Relaxed structures: Zn3InAlS6

In Zn3InAlS6, every Zn atom was replaced by Mg or Cd. Each began in the structure of Zn3InAlS6, and the atoms and the lattice relaxed within its symmetry.

Zn3InAlS6 (R3m), relaxed in LDA (CP2K):
{"group": "R3m", "cell": {"a": 3.705, "c": 53.945}, "sites": [["Al", "3a", 0, 0, 0.0008], ["In", "3a", 0, 0, 0.853], ["S", "3a", 0, 0, 0.0821], ["S", "3a", 0, 0, 0.2079], ["S", "3a", 0, 0, 0.3126], ["S", "3a", 0, 0, 0.6911], ["S", "3a", 0, 0, 0.8065], ["S", "3a", 0, 0, 0.9211], ["Zn", "3a", 0, 0, 0.1237], ["Zn", "3a", 0, 0, 0.2686], ["Zn", "3a", 0, 0, 0.7327]]}

Mg3InAlS6 (R3m), unstable to distortion according to a learned potential, relaxed in rVV10 (our DFT code):
{"group": "R3m", "cell": {"a": 3.907, "c": 56.095}, "sites": [["Al", "3a", 0, 0, 0.0002], ["In", "3a", 0, 0, 0.1449], ["Mg", "3a", 0, 0, 0.2678], ["Mg", "3a", 0, 0, 0.7328], ["Mg", "3a", 0, 0, 0.8745], ["S", "3a", 0, 0, 0.0808], ["S", "3a", 0, 0, 0.1908], ["S", "3a", 0, 0, 0.3107], ["S", "3a", 0, 0, 0.6874], ["S", "3a", 0, 0, 0.793], ["S", "3a", 0, 0, 0.9172]]}

Mg3InAlS6 (R3m), unstable to distortion according to a learned potential, relaxed in HSE06+D3(BJ) (our DFT code):
{"group": "R3m", "cell": {"a": 3.828, "c": 54.793}, "sites": [["Al", "3a", 0, 0, 0.9995], ["In", "3a", 0, 0, 0.8559], ["Mg", "3a", 0, 0, 0.1261], ["Mg", "3a", 0, 0, 0.2667], ["Mg", "3a", 0, 0, 0.7321], ["S", "3a", 0, 0, 0.0832], ["S", "3a", 0, 0, 0.2068], ["S", "3a", 0, 0, 0.3123], ["S", "3a", 0, 0, 0.6889], ["S", "3a", 0, 0, 0.8103], ["S", "3a", 0, 0, 0.9181]]}

Mg3InAlS6 (R3m), unstable to distortion according to a learned potential, relaxed in LDA (CP2K):
{"group": "R3m", "cell": {"a": 3.846, "c": 55.13}, "sites": [["Al", "3a", 0, 0, 0.0005], ["In", "3a", 0, 0, 0.1439], ["Mg", "3a", 0, 0, 0.268], ["Mg", "3a", 0, 0, 0.7334], ["Mg", "3a", 0, 0, 0.8736], ["S", "3a", 0, 0, 0.0825], ["S", "3a", 0, 0, 0.1895], ["S", "3a", 0, 0, 0.3115], ["S", "3a", 0, 0, 0.6876], ["S", "3a", 0, 0, 0.7925], ["S", "3a", 0, 0, 0.9169]]}

Cd3InAlS6 (R3m), unstable to distortion according to a learned potential, relaxed in rVV10 (our DFT code):
{"group": "R3m", "cell": {"a": 3.981, "c": 58.073}, "sites": [["Al", "3a", 0, 0, 0.9995], ["Cd", "3a", 0, 0, 0.1261], ["Cd", "3a", 0, 0, 0.2679], ["Cd", "3a", 0, 0, 0.7306], ["In", "3a", 0, 0, 0.856], ["S", "3a", 0, 0, 0.0833], ["S", "3a", 0, 0, 0.2062], ["S", "3a", 0, 0, 0.3135], ["S", "3a", 0, 0, 0.6876], ["S", "3a", 0, 0, 0.812], ["S", "3a", 0, 0, 0.9172]]}

Cd3InAlS6 (R3m), unstable to distortion according to a learned potential, relaxed in HSE06+D3(BJ) (our DFT code):
{"group": "R3m", "cell": {"a": 3.903, "c": 56.209}, "sites": [["Al", "3a", 0, 0, 0.999], ["Cd", "3a", 0, 0, 0.1269], ["Cd", "3a", 0, 0, 0.267], ["Cd", "3a", 0, 0, 0.7308], ["In", "3a", 0, 0, 0.8573], ["S", "3a", 0, 0, 0.0836], ["S", "3a", 0, 0, 0.2062], ["S", "3a", 0, 0, 0.3129], ["S", "3a", 0, 0, 0.6873], ["S", "3a", 0, 0, 0.8129], ["S", "3a", 0, 0, 0.9161]]}

Cd3InAlS6 (R3m), unstable to distortion according to a learned potential, relaxed in LDA (CP2K):
{"group": "R3m", "cell": {"a": 3.893, "c": 56.545}, "sites": [["Al", "3a", 0, 0, 0.0006], ["Cd", "3a", 0, 0, 0.2693], ["Cd", "3a", 0, 0, 0.7323], ["Cd", "3a", 0, 0, 0.8736], ["In", "3a", 0, 0, 0.1435], ["S", "3a", 0, 0, 0.0835], ["S", "3a", 0, 0, 0.1878], ["S", "3a", 0, 0, 0.3126], ["S", "3a", 0, 0, 0.6869], ["S", "3a", 0, 0, 0.7931], ["S", "3a", 0, 0, 0.9168]]}

Cd3InAlS6 (R3m), held on the lattice of Zn3InAlS6, relaxed in r2SCAN+D3(BJ) (our DFT code):
{"group": "R3m", "cell": {"a": 3.744, "c": 54.483}, "sites": [["Al", "3a", 0, 0, 0.0013], ["Cd", "3a", 0, 0, 0.2698], ["Cd", "3a", 0, 0, 0.7322], ["Cd", "3a", 0, 0, 0.8735], ["In", "3a", 0, 0, 0.1427], ["S", "3a", 0, 0, 0.0847], ["S", "3a", 0, 0, 0.1869], ["S", "3a", 0, 0, 0.313], ["S", "3a", 0, 0, 0.6877], ["S", "3a", 0, 0, 0.7916], ["S", "3a", 0, 0, 0.9165]]}

Cd3InAlS6 (R3m), held on the lattice of Zn3InAlS6, relaxed in rVV10 (our DFT code):
{"group": "R3m", "cell": {"a": 3.805, "c": 55.423}, "sites": [["Al", "3a", 0, 0, 0.9989], ["Cd", "3a", 0, 0, 0.1263], ["Cd", "3a", 0, 0, 0.268], ["Cd", "3a", 0, 0, 0.7302], ["In", "3a", 0, 0, 0.857], ["S", "3a", 0, 0, 0.0833], ["S", "3a", 0, 0, 0.2086], ["S", "3a", 0, 0, 0.3126], ["S", "3a", 0, 0, 0.6869], ["S", "3a", 0, 0, 0.8127], ["S", "3a", 0, 0, 0.9155]]}

Cd3InAlS6 (R3m), held on the lattice of Zn3InAlS6, relaxed in HSE06+D3(BJ) (our DFT code):
{"group": "R3m", "cell": {"a": 3.729, "c": 54.015}, "sites": [["Al", "3a", 0, 0, 0.9986], ["Cd", "3a", 0, 0, 0.1268], ["Cd", "3a", 0, 0, 0.2676], ["Cd", "3a", 0, 0, 0.7302], ["In", "3a", 0, 0, 0.8575], ["S", "3a", 0, 0, 0.0835], ["S", "3a", 0, 0, 0.2084], ["S", "3a", 0, 0, 0.3123], ["S", "3a", 0, 0, 0.6868], ["S", "3a", 0, 0, 0.8132], ["S", "3a", 0, 0, 0.915]]}

Cd3InAlS6 (R3m), held on the lattice of Zn3InAlS6, relaxed in LDA (CP2K):
{"group": "R3m", "cell": {"a": 3.705, "c": 53.95}, "sites": [["Al", "3a", 0, 0, 0.9989], ["Cd", "3a", 0, 0, 0.1264], ["Cd", "3a", 0, 0, 0.268], ["Cd", "3a", 0, 0, 0.7302], ["In", "3a", 0, 0, 0.857], ["S", "3a", 0, 0, 0.0832], ["S", "3a", 0, 0, 0.2093], ["S", "3a", 0, 0, 0.3124], ["S", "3a", 0, 0, 0.6869], ["S", "3a", 0, 0, 0.8127], ["S", "3a", 0, 0, 0.915]]}
